Relaxed structures: VSi2

In VSi2, one Si atom in 18 was replaced by Zn, As or Bi. All runs used one cell of 27 atoms, in which the atoms and the lattice relaxed.

Zn substituting for Si in VSi2 (P3112), 1 in 18, relaxed in r2SCAN:
27
Lattice="2.2675 3.9337 -6.3377 2.2675 -3.9337 -6.3377 -4.5494 0 -6.3429" pbc="T T T"
V -1.19 -1.966 -14.864
Si 1.091 -0.634 -14.78
Si -1.124 0.627 -14.78
Si -2.237 -2.63 -12.688
Zn -0.01 -1.34 -12.679
V 2.304 0.024 -12.677
Si -0.01 1.245 -12.679
Si -1.143 -3.275 -10.569
Si -1.11 -0.634 -10.578
Si 3.444 -0.621 -10.573
Si 1.105 0.627 -10.578
V -1.137 1.978 -10.574
V 1.171 -1.966 -10.494
Si -3.446 -0.639 -8.461
Si -1.144 0.659 -8.451
V 1.121 1.966 -8.454
Si 1.156 -3.299 -8.435
V -1.15 -1.955 -8.446
Si 1.086 -0.621 -8.442
Si -0.002 -1.28 -6.333
V -2.277 -0.077 -6.341
V 2.226 0.024 -6.338
Si -0.05 1.304 -6.332
Si 2.265 2.653 -6.344
V 1.142 -1.968 -4.223
Si -1.109 -0.639 -4.222
Si 1.107 0.634 -4.242

Zn substituting for Si in VSi2 (P3112), 1 in 18, relaxed in PBE:
27
Lattice="2.2842 3.9648 -6.3808 2.2842 -3.9648 -6.3808 -4.5852 0 -6.3869" pbc="T T T"
V -1.2 -1.982 -14.967
Si 1.099 -0.64 -14.882
Si -1.135 0.633 -14.881
Si -2.256 -2.649 -12.775
Zn -0.011 -1.349 -12.766
V 2.321 0.026 -12.764
Si -0.011 1.261 -12.766
Si -1.153 -3.301 -10.642
V 1.177 -1.982 -10.564
Si -1.122 -0.64 -10.649
Si 3.466 -0.627 -10.645
Si 1.112 0.633 -10.65
V -1.149 1.993 -10.646
Si 1.164 -3.324 -8.494
V -1.158 -1.971 -8.505
Si -3.471 -0.647 -8.519
Si 1.097 -0.627 -8.499
Si -1.154 0.663 -8.509
V 1.13 1.98 -8.511
Si -0.003 -1.291 -6.376
V -2.295 -0.078 -6.385
V 2.241 0.026 -6.38
Si -0.051 1.316 -6.375
Si 2.281 2.674 -6.388
V 1.148 -1.984 -4.252
Si -1.12 -0.647 -4.25
Si 1.115 0.64 -4.27

As substituting for Si in VSi2 (P3112), 1 in 18, relaxed in r2SCAN:
27
Lattice="2.2746 3.9362 -6.3401 2.2746 -3.9362 -6.3401 -4.5395 0 -6.3366" pbc="T T T"
V -1.134 -1.969 -14.78
Si 1.147 -0.623 -14.847
Si -1.102 0.652 -14.799
As 0.006 -1.27 -12.678
V -2.259 -0.01 -12.677
V 2.272 -0.01 -12.679
Si 0.006 1.34 -12.678
Si -1.172 -3.298 -10.577
V 1.147 -1.969 -10.576
Si 3.435 -0.644 -10.566
Si 1.115 0.652 -10.557
V -1.133 1.959 -10.567
Si -1.134 -0.623 -10.509
Si 1.165 -3.298 -8.465
Si 1.117 -0.644 -8.453
V 1.138 1.97 -8.452
V -1.129 -1.978 -8.449
Si -3.432 -0.642 -8.446
Si -1.09 0.638 -8.438
Si 2.221 -2.695 -6.343
Si 0.006 -1.285 -6.341
V -2.268 0.014 -6.338
Si 0.057 1.241 -6.336
Si 2.272 2.651 -6.338
V 1.14 -1.966 -4.227
Si -1.104 -0.642 -4.23
Si 1.112 0.639 -4.214

As substituting for Si in VSi2 (P3112), 1 in 18, relaxed in PBE:
27
Lattice="2.2932 3.9664 -6.3829 2.2932 -3.9664 -6.3829 -4.5744 0 -6.3786" pbc="T T T"
V -1.141 -1.985 -14.88
Si 1.16 -0.628 -14.947
Si -1.11 0.656 -14.896
As 0.008 -1.283 -12.763
V -2.276 -0.009 -12.761
V 2.292 -0.009 -12.765
Si 0.008 1.352 -12.763
Si -1.178 -3.321 -10.649
V 1.157 -1.985 -10.646
Si -1.144 -0.628 -10.579
Si 3.462 -0.65 -10.637
Si 1.126 0.656 -10.63
V -1.141 1.973 -10.638
Si 1.175 -3.323 -8.522
V -1.136 -1.993 -8.505
Si -3.457 -0.648 -8.501
Si 1.129 -0.65 -8.51
Si -1.1 0.646 -8.494
V 1.148 1.985 -8.51
Si 2.24 -2.712 -6.386
Si 0.008 -1.296 -6.383
V -2.285 0.012 -6.38
Si 0.057 1.255 -6.378
Si 2.29 2.671 -6.381
V 1.15 -1.982 -4.254
Si -1.113 -0.648 -4.259
Si 1.122 0.644 -4.243

Bi substituting for Si in VSi2 (P3112), 1 in 18, relaxed in r2SCAN:
27
Lattice="2.2983 3.9863 -6.4032 2.2983 -3.9863 -6.4032 -4.6004 0 -6.4045" pbc="T T T"
Si 1.226 -0.585 -15.08
V -1.222 -2.016 -15.035
Si -1.131 0.662 -14.951
Bi -0.002 -1.314 -12.807
V 2.338 0.027 -12.813
Si -0.002 1.441 -12.807
Si -1.2 -3.328 -10.713
Si 3.479 -0.634 -10.678
Si 1.126 0.662 -10.663
V -1.165 1.979 -10.669
V 1.217 -2.016 -10.579
Si -1.231 -0.585 -10.535
Si 1.187 -3.37 -8.547
V -1.139 -2.007 -8.543
Si -3.486 -0.66 -8.535
Si 1.116 -0.634 -8.532
Si -1.103 0.658 -8.498
V 1.146 1.99 -8.535
Si 2.203 -2.759 -6.425
Si 0.005 -1.307 -6.406
V -2.301 -0.056 -6.404
V 2.257 0.027 -6.397
Si 0.094 1.227 -6.382
Si 2.292 2.679 -6.401
V 1.151 -1.997 -4.272
Si -1.115 -0.66 -4.273
Si 1.11 0.617 -4.26

Bi substituting for Si in VSi2 (P3112), 1 in 18, relaxed in PBE:
27
Lattice="2.3165 4.0175 -6.4451 2.3165 -4.0175 -6.4451 -4.6377 0 -6.4468" pbc="T T T"
Si 1.239 -0.59 -15.179
V -1.233 -2.034 -15.134
Si -1.142 0.666 -15.049
Bi -0.003 -1.324 -12.891
V 2.359 0.029 -12.897
Si -0.003 1.452 -12.891
Si -1.208 -3.35 -10.783
Si 3.505 -0.642 -10.746
Si 1.136 0.666 -10.734
V -1.175 1.995 -10.74
V 1.227 -2.034 -10.649
Si -1.246 -0.59 -10.604
Si 1.196 -3.394 -8.603
V -1.148 -2.023 -8.597
Si -3.515 -0.666 -8.591
Si 1.127 -0.642 -8.59
Si -1.114 0.667 -8.554
V 1.155 2.004 -8.591
Si 2.221 -2.777 -6.468
Si 0.006 -1.318 -6.449
V -2.32 -0.059 -6.446
V 2.272 0.029 -6.439
Si 0.094 1.24 -6.423
Si 2.309 2.699 -6.442
V 1.16 -2.013 -4.299
Si -1.125 -0.666 -4.302
Si 1.119 0.623 -4.288
